Relaxed structures: Sc2Ge2Te5

Biaxial strain was applied to Sc2Ge2Te5 in the (10-10) plane. Positive strain is tensile. Indices refer to the conventional cell of the ordered crystal (P-3m1). The atoms and the rest of the lattice relaxed, so that the only stress is the imposed one.

Sc2Ge2Te5 (P-3m1), -1.6% biaxial strain in the (10-10) plane, relaxed in rev-vdW-DF2 (VASP):
{"group": "C2/m", "cell": {"a": 7.288, "b": 4.103, "c": 16.786, "beta": 90.48}, "sites": [["Ge", "4i", 0.1672, 0.5, 0.898], ["Sc", "4i", 0.0004, 0, 0.3188], ["Te", "2a", 0, 0, 0], ["Te", "4i", 0.1656, 0.5, 0.2069], ["Te", "4i", 0.1675, 0.5, 0.5913]]}

Sc2Ge2Te5 (P-3m1), -0.8% biaxial strain in the (10-10) plane, relaxed in rev-vdW-DF2 (VASP):
{"group": "C2/m", "cell": {"a": 7.252, "b": 4.136, "c": 16.922, "beta": 90.23}, "sites": [["Ge", "4i", 0.1669, 0.5, 0.8983], ["Sc", "4i", 0.0002, 0, 0.3179], ["Te", "2a", 0, 0, 0], ["Te", "4i", 0.1662, 0.5, 0.2063], ["Te", "4i", 0.1671, 0.5, 0.5928]]}

Sc2Ge2Te5 (P-3m1), +0.8% biaxial strain in the (10-10) plane, relaxed in rev-vdW-DF2 (VASP):
{"group": "C2/m", "cell": {"a": 7.193, "b": 4.203, "c": 17.195, "beta": 90.21}, "sites": [["Ge", "4i", 0.1663, 0.5, 0.1009], ["Sc", "4i", 0.0001, 0, 0.3154], ["Te", "2a", 0, 0, 0], ["Te", "4i", 0.166, 0.5, 0.4034], ["Te", "4i", 0.1673, 0.5, 0.7954]]}

Sc2Ge2Te5 (P-3m1), +1.6% biaxial strain in the (10-10) plane, relaxed in rev-vdW-DF2 (VASP):
{"group": "C2/m", "cell": {"a": 7.165, "b": 4.236, "c": 17.332, "beta": 90.39}, "sites": [["Ge", "4i", 0.166, 0.5, 0.1005], ["Sc", "4i", 0.0001, 0, 0.6861], ["Te", "2a", 0, 0, 0], ["Te", "4i", 0.1651, 0.5, 0.4011], ["Te", "4i", 0.1682, 0.5, 0.7964]]}

Sc2Ge2Te5 (P-3m1), +1.6% biaxial strain in the (10-10) plane, other dimensions held, relaxed in rev-vdW-DF2 (VASP):
{"group": "C2/m", "cell": {"a": 7.222, "b": 4.236, "c": 17.332, "beta": 90.0}, "sites": [["Ge", "4i", 0.1655, 0.5, 0.1002], ["Sc", "4i", 0.0021, 0, 0.6867], ["Te", "2a", 0, 0, 0], ["Te", "4i", 0.1627, 0.5, 0.3999], ["Te", "4i", 0.1693, 0.5, 0.7968]]}
